Crystal record: GaGdO3 (Cmcm)

GaGdO3 was built from GaAlO3 (Cmcm; itself made from Ga2O3 by substitution) by replacing Al by Gd.

How was it computed?
We optimised the atoms and lattice with plane-wave PBEsol in VASP, keeping the symmetry. We then ran the hybrid HSE06 (VASP) and r2SCAN+SOC (VASP) on the result.

Computing times, on virtual CPUs of a shared Intel Xeon server
Method | k-points | One run
PBEsol (VASP) | 9×9×3 | 7.6 min on 16 CPUs
r2SCAN (VASP) | 9×9×3 | 16 min on 8 CPUs
r2SCAN+SOC (VASP) | 9×9×3 | 57 min on 16 CPUs
HSE06 (VASP) | 5×5×2 | 71 min on 16 CPUs
One run is the wall time to compute the 10-atom cell from scratch, at fixed geometry with those k-points, plus any analysis of its bands, orbitals and charges, which differs between methods.

PBEsol: Without U the 4f levels lie too near the Fermi level. HSE06: An open 4f shell can settle in one of several states. r2SCAN+SOC: Without U the 4f levels lie too near the Fermi level; the spins' axis needn't be the easy one; such a functional's orbital moments tend to be too small, by 30 to 50% in metallic Fe and Co and several times over in CoO; the orbital moments and any gap depend on which of an open shell's states the run finds, which needn't be the lowest. The spins were started parallel, and another order may lie lower.

What does the calculation predict?
Band gap (eV): PBEsol gives 3.08, HSE06 gives 4.94, r2SCAN+SOC gives 3.81
Formation energy (eV/atom): PBEsol gives −2.733
Spin moment per atom (μB): PBEsol gives 1.40, HSE06 gives 1.40, r2SCAN+SOC gives 1.40
Volume per atom (Å³): PBEsol gives 11.02

In PBEsol the valence edge is mainly O p; the conduction edge is mainly Gd f and Ga s.

What has been measured?
A sample of this composition has been made, with a cell that fits Pnma (quoted by Senyshyn et al., 2005).

What is known of its stability?
At 0 K, the machine-learned potential SevenNet-0 finds no imaginary vibration in a supercell of 80 atoms.

Where are the atoms?
Orthorhombic, Cmcm (No. 63), with a = 3.113 Å, b = 9.833 Å, c = 7.199 Å
O 8f (0, 0.365, 0.053), 4c (0, 0.073, 1/4)
Gd 4c (0, 0.746, 1/4)
Ga 4a (0, 0, 0)